Orthorhombic La4RuIr from first principles

The starting structure is a calculated one from the Alexandria database (agm005740470).

Method
Our DFT code relaxed the cell in r2SCAN, with our DFT code's soft PAW datasets, plane waves to 500 eV, Gaussian smearing of 0.1 eV. A copy was also relaxed with PBEsol (our DFT code).

Computing times, on virtual CPUs of a shared AMD EPYC server
Method | k-points | One run
r2SCAN (our DFT code) | 5×5×8 | 51 s on 1 CPU
PBEsol (our DFT code) | 5×5×8 | 32 s on 1 CPU
mBEEF (VASP) | 5×5×8 | not given
HSE06 (our DFT code) | 4×4×7 | 67 s on 2 CPUs
HSEsol (our DFT code) | 4×4×7 | 64 s on 2 CPUs
PBEsol+DMFT (w2dynamics) | 8×6×6 | not given
One run is the wall time to compute the 6-atom cell from scratch, at fixed geometry with those k-points, plus any analysis of its bands, orbitals and charges, which differs between methods. DMFT's k-points and times are for primitive cells, which can have fewer atoms, and one run covers its bands and all the iterations of its loop.

The plasma energy is the unscreened one, from the bands' slopes on the Fermi surface, which was sampled on a fine grid of its own, and not on the k-mesh. It is not the plasmon's energy, which is shifted by transitions between bands. Among metals that have been measured, Drude fits to optical data mostly come within 10% of such values for simple and noble metals. They are up to about 40% lower for transition metals and their compounds, and lower still for strongly correlated ones. The mean over directions is a root mean square. Spin-orbit coupling can matter with Ir: in tests on metals with 5d elements, it lowered the plasma energy by 5% typically and 17% at most. The product ρλ of resistivity and mean free path follows from the Fermi surface alone, which was sampled on a fine grid of its own, and not on the k-mesh. It assumes one mean free path λ for all electrons, and gives neither ρ nor λ by itself. The smaller it is, the less resistivity a thin film's or wire's surfaces add. As a guide to real films it is rough: among metals that have been measured, fits to resistivity against thickness match it for some, and are larger for most, at times tenfold. The mean over directions is a harmonic one. Spin-orbit coupling can matter with Ir: in tests on W and Pt, it raised ρλ by 10 to 25%.

Structure
The crystal is orthorhombic (Cmmm). Its primitive cell in POSCAR format:
La4RuIr
1.0
4.773 -4.796 0
4.773 4.796 0
0 0 4.312
Ru La Ir
1 4 1
Direct
0 0 0
0.3008 0.3008 0
0.6992 0.6992 0
0.8054 0.1946 0.5
0.1946 0.8054 0.5
0.5 0.5 0.5

Properties
Formation energy (eV/atom): r2SCAN gives −0.488, PBEsol gives −0.339
Volume per atom (Å³): r2SCAN gives 32.90, PBEsol gives 31.60
Drude plasma energy (mean over directions), in eV: r2SCAN gives 2.60, PBEsol gives 2.68
Resistivity times mean free path, ρλ (mean over directions), in 10⁻¹⁶ Ω m²: r2SCAN gives 27.0, PBEsol gives 25.3

It has no band gap in r2SCAN. It has none in HSE06 or HSEsol either. PBEsol in the program GPAW has no result, as it didn't converge within the allowed steps. LDA in the program GPAW has no result, as it didn't converge within the allowed steps. Dynamical mean-field theory (PBEsol+DMFT in w2dynamics; U = 4.7 eV and J = 0.62 eV on Ru d; no 4f states) describes the paramagnet at 600 K. Such results depend on U and J. The paramagnet is a Fermi liquid. It has a mass enhancement of 1.0 and no large unscreened d moment.

Stability
At 0 K, PBEsol finds an imaginary vibration in a supercell of 72 atoms, which may only come from too few k-points.